Relaxed structures: Ba2LaBiO6

In Ba2LaBiO6, every Ba atom was replaced by Ca or Pb. Each began in the structure of Ba2LaBiO6, and the atoms and the lattice relaxed within its symmetry.

Ba2LaBiO6 (C2/m), relaxed in r2SCAN (VASP):
{"group": "C2/m", "cell": {"a": 10.717, "b": 6.204, "c": 6.271, "beta": 125.12}, "sites": [["Ba", "4i", 0.2475, 0, 0.7391], ["Bi", "2d", 0, 0.5, 0.5], ["La", "2a", 0, 0, 0], ["O", "4i", 0.2345, 0.5, 0.812], ["O", "8j", 0.0431, 0.2608, 0.3096]]}

Ba2LaBiO6 (C2/m), relaxed in PBEsol (VASP):
{"group": "C2/m", "cell": {"a": 10.64, "b": 6.166, "c": 6.236, "beta": 125.04}, "sites": [["Ba", "4i", 0.2472, 0, 0.737], ["Bi", "2d", 0, 0.5, 0.5], ["La", "2a", 0, 0, 0], ["O", "4i", 0.2355, 0.5, 0.8176], ["O", "8j", 0.0463, 0.2592, 0.3117]]}

Ba2LaBiO6 (C2/m), relaxed in SOGGA (VASP):
{"group": "C2/m", "cell": {"a": 10.613, "b": 6.149, "c": 6.223, "beta": 125.05}, "sites": [["Ba", "4i", 0.2471, 0, 0.7371], ["Bi", "2d", 0, 0.5, 0.5], ["La", "2a", 0, 0, 0], ["O", "4i", 0.2355, 0.5, 0.8173], ["O", "8j", 0.0461, 0.2592, 0.3116]]}

Ca2LaBiO6 (C2/m), relaxed in PBEsol (VASP):
{"group": "C2/m", "cell": {"a": 10.166, "b": 6.032, "c": 5.866, "beta": 123.35}, "sites": [["Bi", "2d", 0, 0.5, 0.5], ["Ca", "4i", 0.2484, 0, 0.7085], ["La", "2a", 0, 0, 0], ["O", "4i", 0.2278, 0.5, 0.8738], ["O", "8j", 0.0823, 0.258, 0.3491]]}

Pb2LaBiO6 (C2/m), unstable to distortion according to a learned potential, relaxed in PBEsol (VASP):
{"group": "C2/m", "cell": {"a": 10.264, "b": 6.035, "c": 6.297, "beta": 123.78}, "sites": [["Bi", "2d", 0, 0.5, 0.5], ["La", "2a", 0, 0, 0], ["O", "4i", 0.2298, 0.5, 0.8208], ["O", "8j", 0.0706, 0.2572, 0.3356], ["Pb", "4i", 0.2416, 0, 0.6958]]}

Pb2LaBiO6 (C2/m), unstable to distortion according to a learned potential, relaxed in SOGGA (VASP):
{"group": "C2/m", "cell": {"a": 10.226, "b": 6.011, "c": 6.298, "beta": 123.69}, "sites": [["Bi", "2d", 0, 0.5, 0.5], ["La", "2a", 0, 0, 0], ["O", "4i", 0.2298, 0.5, 0.8186], ["O", "8j", 0.0705, 0.2569, 0.3357], ["Pb", "4i", 0.2407, 0, 0.694]]}

Pb2LaBiO6 (C2/m), held on the lattice of Ba2LaBiO6, relaxed in r2SCAN (VASP):
{"group": "C2/m", "cell": {"a": 10.718, "b": 6.205, "c": 6.272, "beta": 125.13}, "sites": [["Bi", "2d", 0, 0.5, 0.5], ["La", "2a", 0, 0, 0], ["O", "4i", 0.2298, 0.5, 0.8218], ["O", "8j", 0.0679, 0.2616, 0.334], ["Pb", "4i", 0.249, 0, 0.7011]]}

Pb2LaBiO6 (C2/m), held on the lattice of Ba2LaBiO6, relaxed in PBEsol (VASP):
{"group": "C2/m", "cell": {"a": 10.64, "b": 6.166, "c": 6.236, "beta": 125.04}, "sites": [["Bi", "2d", 0, 0.5, 0.5], ["La", "2a", 0, 0, 0], ["O", "4i", 0.2318, 0.5, 0.8265], ["O", "8j", 0.0681, 0.2604, 0.3331], ["Pb", "4i", 0.2485, 0, 0.703]]}
